Relaxed structures: In2Ga3P3Sb2

In In2Ga3P3Sb2, every P atom was replaced by N or As. Each began in the structure of In2Ga3P3Sb2, and the atoms and the lattice relaxed within its symmetry.

In2Ga3P3Sb2 (R3m), relaxed in PBEsol (VASP):
{"group": "R3m", "cell": {"a": 4.148, "c": 51.346}, "sites": [["Ga", "3a", 0, 0, 0.0074], ["Ga", "3a", 0, 0, 0.1911], ["Ga", "3a", 0, 0, 0.7991], ["In", "3a", 0, 0, 0.4033], ["In", "3a", 0, 0, 0.5976], ["P", "3a", 0, 0, 0.1454], ["P", "3a", 0, 0, 0.3534], ["P", "3a", 0, 0, 0.7532], ["Sb", "3a", 0, 0, 0.5436], ["Sb", "3a", 0, 0, 0.9558]]}

In2Ga3N3Sb2 (R3m), unstable to distortion according to a learned potential, relaxed in PBEsol (VASP):
{"group": "R3m", "cell": {"a": 3.252, "c": 59.031}, "sites": [["Ga", "3a", 0, 0, 0.0247], ["Ga", "3a", 0, 0, 0.1643], ["Ga", "3a", 0, 0, 0.7868], ["In", "3a", 0, 0, 0.4058], ["In", "3a", 0, 0, 0.5938], ["N", "3a", 0, 0, 0.1307], ["N", "3a", 0, 0, 0.3691], ["N", "3a", 0, 0, 0.7544], ["Sb", "3a", 0, 0, 0.5416], ["Sb", "3a", 0, 0, 0.9789]]}

In2Ga3As3Sb2 (R3m), relaxed in r2SCAN (VASP):
{"group": "R3m", "cell": {"a": 4.264, "c": 52.508}, "sites": [["As", "3a", 0, 0, 0.2469], ["As", "3a", 0, 0, 0.6482], ["As", "3a", 0, 0, 0.8531], ["Ga", "3a", 0, 0, 0.2001], ["Ga", "3a", 0, 0, 0.8063], ["Ga", "3a", 0, 0, 0.995], ["In", "3a", 0, 0, 0.4019], ["In", "3a", 0, 0, 0.5976], ["Sb", "3a", 0, 0, 0.0457], ["Sb", "3a", 0, 0, 0.4553]]}

In2Ga3As3Sb2 (R3m), relaxed in PBEsol (VASP):
{"group": "R3m", "cell": {"a": 4.25, "c": 52.336}, "sites": [["As", "3a", 0, 0, 0.2469], ["As", "3a", 0, 0, 0.6482], ["As", "3a", 0, 0, 0.8531], ["Ga", "3a", 0, 0, 0.2], ["Ga", "3a", 0, 0, 0.8063], ["Ga", "3a", 0, 0, 0.995], ["In", "3a", 0, 0, 0.402], ["In", "3a", 0, 0, 0.5976], ["Sb", "3a", 0, 0, 0.0456], ["Sb", "3a", 0, 0, 0.4553]]}

In2Ga3As3Sb2 (R3m), held on the lattice of In2Ga3P3Sb2, relaxed in r2SCAN (VASP):
{"group": "R3m", "cell": {"a": 4.168, "c": 51.567}, "sites": [["As", "3a", 0, 0, 0.1467], ["As", "3a", 0, 0, 0.3518], ["As", "3a", 0, 0, 0.7532], ["Ga", "3a", 0, 0, 0.0052], ["Ga", "3a", 0, 0, 0.1935], ["Ga", "3a", 0, 0, 0.8], ["In", "3a", 0, 0, 0.4023], ["In", "3a", 0, 0, 0.5979], ["Sb", "3a", 0, 0, 0.5447], ["Sb", "3a", 0, 0, 0.9547]]}

In2Ga3As3Sb2 (R3m), held on the lattice of In2Ga3P3Sb2, relaxed in PBEsol (VASP):
{"group": "R3m", "cell": {"a": 4.148, "c": 51.342}, "sites": [["As", "3a", 0, 0, 0.2468], ["As", "3a", 0, 0, 0.6483], ["As", "3a", 0, 0, 0.8534], ["Ga", "3a", 0, 0, 0.1998], ["Ga", "3a", 0, 0, 0.8065], ["Ga", "3a", 0, 0, 0.9947], ["In", "3a", 0, 0, 0.4022], ["In", "3a", 0, 0, 0.5978], ["Sb", "3a", 0, 0, 0.0452], ["Sb", "3a", 0, 0, 0.4553]]}
